Relaxed structures: HfMoSe3Te

One point defect at a time was put into HfMoSe3Te: Se-on-Hf antisite; Te-on-Hf antisite. The perfect cell has 24 atoms. Its lattice was held, and the atoms relaxed.

HfMoSe3Te (P3m1), relaxed in r2SCAN+rVV10 (VASP):
{"group": "P3m1", "cell": {"a": 3.512, "c": 13.444}, "sites": [["Hf", "1c", "2/3", "1/3", 0.7345], ["Mo", "1a", 0, 0, 0.2556], ["Se", "1a", 0, 0, 0.6126], ["Se", "1c", "2/3", "1/3", 0.1367], ["Se", "1c", "2/3", "1/3", 0.3744], ["Te", "1a", 0, 0, 0.8863]]}

A neutral Se-on-Hf antisite in HfMoSe3Te (P3m1), 24-atom cell, relaxed in r2SCAN+rVV10 (VASP):
24
Lattice="7.0239 0 0 -3.512 6.0829 0 0 0 13.4444" pbc="T T T"
Te 3.304 5.963 1.442
Te 5.236 3.023 1.548
Te 1.683 3.121 1.458
Te 0.033 5.98 1.458
Se 2.448 1.413 3.508
Hf 5.226 1.004 3.632
Hf -0.042 4.031 3.618
Hf 3.483 4.024 3.632
Se 3.457 6.051 5.154
Se 5.249 3.031 5.267
Se 1.678 3.123 5.312
Se 0.032 5.975 5.312
Se 1.732 1 8.397
Se 5.249 1.004 8.395
Se -0.02 4.044 8.4
Se 3.494 4.044 8.395
Mo 1.738 3.028 9.993
Mo 5.246 3.029 9.994
Mo -0.021 6.074 9.993
Mo 3.49 6.07 9.994
Se 1.733 1.001 11.591
Se 5.245 1.006 11.589
Se -0.019 4.045 11.589
Se 3.494 4.039 11.589

A neutral Se-on-Hf antisite in HfMoSe3Te (P3m1), 24-atom cell, relaxed in rev-vdW-DF2 (Quantum ESPRESSO):
24
Lattice="6.9593 0 0 -3.4796 6.0269 0 0 0 13.4515" pbc="T T T"
Te 1.665 3.084 1.414
Te 0.024 5.927 1.414
Te 3.321 5.935 1.417
Te 5.171 2.985 1.515
Se 2.404 1.388 3.548
Hf 5.179 0.984 3.628
Hf -0.039 3.996 3.595
Hf 3.441 3.994 3.628
Se 3.422 5.994 5.202
Se 5.199 3.002 5.283
Se 1.657 3.104 5.353
Se 0.037 5.91 5.353
Se 1.717 0.992 8.384
Se 5.202 0.996 8.381
Se -0.019 4.007 8.387
Se 3.464 4.007 8.381
Mo 1.724 3.001 9.998
Mo 5.199 3.002 10.001
Mo -0.019 6.019 9.998
Mo 3.458 6.015 10
Se 1.719 0.993 11.616
Se 5.198 0.997 11.616
Se -0.017 4.008 11.615
Se 3.462 4.003 11.616

A neutral Te-on-Hf antisite in HfMoSe3Te (P3m1), 24-atom cell, relaxed in r2SCAN+rVV10 (VASP):
24
Lattice="7.0239 0 0 -3.512 6.0829 0 0 0 13.4444" pbc="T T T"
Te 1.7 3.178 1.41
Te 0.078 5.986 1.41
Te 3.294 5.971 1.441
Te 5.24 3.038 1.564
Hf 5.228 1.023 3.641
Te 2.233 1.303 3.589
Hf 3.488 4.036 3.641
Hf -0.015 4.06 3.579
Se 3.388 6.024 5.237
Se -1.762 3.051 5.255
Se 1.668 3.2 5.382
Se 0.082 5.948 5.382
Se 1.721 1.007 8.416
Se 5.237 1.013 8.417
Se -0.034 4.049 8.423
Se 3.484 4.049 8.417
Mo 1.726 3.034 10.012
Mo 5.235 3.035 10.016
Mo -0.033 6.081 10.012
Mo 3.479 6.077 10.013
Se 1.722 1.007 11.608
Se 5.234 1.012 11.608
Se 3.482 4.047 11.608
Se -0.031 4.051 11.608

A neutral Te-on-Hf antisite in HfMoSe3Te (P3m1), 24-atom cell, relaxed in rev-vdW-DF2 (Quantum ESPRESSO):
24
Lattice="6.9593 0 0 -3.4796 6.0269 0 0 0 13.4515" pbc="T T T"
Te 1.683 3.13 1.356
Te 0.061 5.939 1.356
Te 3.294 5.933 1.41
Te 5.177 3.002 1.529
Hf 5.183 1.004 3.635
Te 2.148 1.253 3.633
Hf 0.01 4.037 3.556
Hf 3.449 4.007 3.635
Se -1.737 3.029 5.264
Se 3.335 5.957 5.307
Se 1.666 3.183 5.431
Se 0.098 5.898 5.431
Se 1.707 0.999 8.401
Se 5.191 1.006 8.403
Se -0.033 4.012 8.409
Se 3.456 4.012 8.403
Mo 1.713 3.008 10.017
Mo 5.189 3.009 10.024
Mo -0.03 6.026 10.017
Mo 3.449 6.022 10.019
Se 1.708 0.999 11.633
Se 5.188 1.004 11.635
Se -0.028 4.015 11.635
Se 3.452 4.011 11.635
